Relaxed structures: MoCoNi2

Films of MoCoNi2 with (100) faces were cut to different thicknesses. Each has the bulk's composition, and bare surfaces. Indices refer to the conventional cell of the ordered crystal (I4/mmm). On the tetragonal axes of the simpler crystal in which Co and Mo aren't told apart, (100) is of the type {110}. The in-plane lattice was held at the bulk's, and all atoms relaxed.

MoCoNi2 (I4/mmm), relaxed in PBEsol:
{"group": "I4/mmm", "cell": {"a": 3.49, "c": 7.444}, "sites": [["Co", "2b", 0, 0, 0.5], ["Mo", "2a", 0, 0, 0], ["Ni", "4d", 0, 0.5, 0.25]]}

The (100) surface of MoCoNi2 (I4/mmm), 3.5 Å film, relaxed in r2SCAN:
8
Lattice="3.4956 0 0 0 7.4906 0 0 0 14.7449" pbc="T T F"
Ni 0 1.861 6.544
Ni 0 5.63 6.544
Mo 1.748 3.745 6.629
Co 1.748 0 6.666
Mo 0 0 8.116
Co 0 3.745 8.079
Ni 1.748 1.885 8.201
Ni 1.748 5.606 8.201

The (100) surface of MoCoNi2 (I4/mmm), 3.5 Å film, relaxed in PBEsol:
8
Lattice="3.4899 0 0 0 7.4437 0 0 0 14.7449" pbc="T T F"
Ni 0 1.849 6.543
Ni 0 5.594 6.543
Mo 1.745 3.722 6.625
Co 1.745 0 6.663
Mo 0 0 8.12
Co 0 3.722 8.082
Ni 1.745 1.873 8.202
Ni 1.745 5.571 8.202

The (100) surface of MoCoNi2 (I4/mmm), 5.2 Å film, spin-polarized, relaxed in r2SCAN:
12
Lattice="3.4956 0 0 0 7.4906 0 0 0 16.4899" pbc="T T F"
Co 1.748 0 6.366
Mo 1.748 3.745 6.506
Ni 0 1.915 6.566
Ni 0 5.575 6.566
Mo 0 0 8.245
Ni 1.748 1.932 8.245
Co 0 3.745 8.245
Ni 1.748 5.559 8.245
Ni 0 1.915 9.924
Ni 0 5.575 9.924
Mo 1.748 3.745 9.983
Co 1.748 0 10.124

The (100) surface of MoCoNi2 (I4/mmm), 5.2 Å film, spin-polarized, relaxed in PBEsol:
12
Lattice="3.4899 0 0 0 7.4437 0 0 0 16.4899" pbc="T T F"
Co 1.745 0 6.528
Mo 1.745 3.722 6.526
Ni 0 1.919 6.58
Ni 0 5.525 6.58
Mo 0 0 8.245
Ni 1.745 1.922 8.245
Co 0 3.722 8.245
Ni 1.745 5.522 8.245
Ni 0 1.919 9.91
Ni 0 5.525 9.91
Co 1.745 0 9.962
Mo 1.745 3.722 9.964

The (100) surface of MoCoNi2 (I4/mmm), 7.0 Å film, relaxed in r2SCAN:
16
Lattice="3.4956 0 0 0 7.4906 0 0 0 18.2348" pbc="T T F"
Co 1.748 0 6.555
Ni 0 1.96 6.556
Mo 1.748 3.745 6.576
Ni 0 5.531 6.556
Mo 0 0 8.09
Co 0 3.745 8.186
Ni 1.748 1.919 8.265
Ni 1.748 5.572 8.265
Co 1.748 0 10.049
Ni 0 1.827 9.97
Ni 0 5.664 9.97
Mo 1.748 3.745 10.145
Mo 0 0 11.658
Ni 1.748 1.785 11.679
Co 0 3.745 11.68
Ni 1.748 5.705 11.679

The (100) surface of MoCoNi2 (I4/mmm), 7.0 Å film, relaxed in PBEsol:
16
Lattice="3.4899 0 0 0 7.4437 0 0 0 18.2348" pbc="T T F"
Co 1.745 0 6.557
Ni 0 1.94 6.559
Mo 1.745 3.722 6.58
Ni 0 5.503 6.559
Mo 0 0 8.103
Co 0 3.722 8.189
Ni 1.745 1.904 8.264
Ni 1.745 5.54 8.264
Co 1.745 0 10.046
Ni 0 1.818 9.97
Ni 0 5.626 9.97
Mo 1.745 3.722 10.132
Mo 0 0 11.655
Ni 1.745 1.782 11.676
Co 0 3.722 11.678
Ni 1.745 5.662 11.676

The (100) surface of MoCoNi2 (I4/mmm), 8.7 Å film, relaxed in r2SCAN:
20
Lattice="3.4956 0 0 0 7.4906 0 0 0 19.9797" pbc="T T F"
Co 1.748 0 6.575
Ni 0 1.952 6.564
Mo 1.748 3.745 6.554
Ni 0 5.538 6.564
Mo 0 0 8.15
Co 0 3.745 8.195
Ni 1.748 1.913 8.258
Ni 1.748 5.578 8.258
Co 1.748 0 9.99
Ni 0 1.876 9.99
Mo 1.748 3.745 9.99
Ni 0 5.614 9.99
Ni 1.748 1.913 11.722
Ni 1.748 5.578 11.722
Mo 0 0 11.83
Co 0 3.745 11.784
Co 1.748 0 13.405
Ni 0 1.952 13.416
Mo 1.748 3.745 13.426
Ni 0 5.538 13.416

The (100) surface of MoCoNi2 (I4/mmm), 8.7 Å film, relaxed in PBEsol:
20
Lattice="3.4899 0 0 0 7.4437 0 0 0 19.9797" pbc="T T F"
Co 1.745 0 6.578
Ni 0 1.933 6.566
Mo 1.745 3.722 6.56
Ni 0 5.51 6.566
Mo 0 0 8.161
Co 0 3.722 8.199
Ni 1.745 1.899 8.26
Ni 1.745 5.545 8.26
Co 1.745 0 9.99
Ni 0 1.864 9.99
Mo 1.745 3.722 9.99
Ni 0 5.579 9.99
Ni 1.745 1.899 11.72
Ni 1.745 5.545 11.72
Mo 0 0 11.819
Co 0 3.722 11.78
Co 1.745 0 13.402
Ni 0 1.933 13.413
Mo 1.745 3.722 13.42
Ni 0 5.51 13.413
